Relaxed structures: NbWTe4

In a sheet of NbWTe4, every W atom was replaced by Mo or Sn. Each began in the structure of NbWTe4, and the atoms and the in-plane lattice relaxed within its symmetry.

A sheet of NbMoTe4, relaxed in r2SCAN (VASP):
6
Lattice="6.2627 0 0 0 3.6279 0 0 0 16.8312" pbc="T T F"
Te 4.195 0 6.536
Te 1.022 1.814 6.661
Mo 6.171 0 8.416
Nb 3.227 1.814 8.416
Te 1.022 1.814 10.17
Te 4.195 0 10.295

A sheet of NbSnTe4, unstable to distortion according to a learned potential, relaxed in r2SCAN (VASP):
6
Lattice="7.169 0 0 0 3.7794 0 0 0 16.8591" pbc="T T F"
Te 4.577 0 6.609
Te 1.475 1.89 6.577
Sn 7.061 0 8.43
Nb 3.536 1.89 8.43
Te 4.577 0 10.25
Te 1.475 1.89 10.282

A sheet of NbSnTe4, unstable to distortion according to a learned potential, relaxed in PBEsol (GPAW):
6
Lattice="7.1447 0 0 0 3.5711 0 0 0 16.8591" pbc="T T F"
Te 4.587 0 6.577
Te 1.499 1.786 6.576
Sn 6.926 0 8.43
Nb 3.527 1.786 8.43
Te 4.587 0 10.282
Te 1.499 1.786 10.283
